Relaxed structures: C5SnN8

Hydrostatic pressure was applied to C5SnN8. The atoms and the lattice relaxed at each pressure.

C5SnN8 (I-4), at 3 GPa, relaxed in PBEsol (VASP):
{"group": "I-4", "cell": {"a": 6.561, "c": 5.551}, "sites": [["C", "2d", 0, 0.5, 0.75], ["C", "8g", 0.0792, 0.6712, 0.1122], ["N", "8g", 0.0014, 0.6852, 0.8983], ["N", "8g", 0.0432, 0.2655, 0.3147], ["Sn", "2b", 0, 0, 0.5]]}

C5SnN8 (I-4), at 6 GPa, relaxed in PBEsol (VASP):
{"group": "I-4", "cell": {"a": 6.5, "c": 5.539}, "sites": [["C", "2d", 0, 0.5, 0.75], ["C", "8g", 0.0779, 0.6736, 0.112], ["N", "8g", 0.0008, 0.313, 0.8976], ["N", "8g", 0.0457, 0.2652, 0.315], ["Sn", "2b", 0, 0, 0.5]]}

C5SnN8 (I-4), at 9 GPa, relaxed in PBEsol (VASP):
{"group": "I-4", "cell": {"a": 6.446, "c": 5.527}, "sites": [["C", "2d", 0, 0.5, 0.75], ["C", "8g", 0.0769, 0.6757, 0.1118], ["N", "8g", 0.0027, 0.3113, 0.8971], ["N", "8g", 0.0477, 0.2649, 0.3152], ["Sn", "2b", 0, 0, 0.5]]}
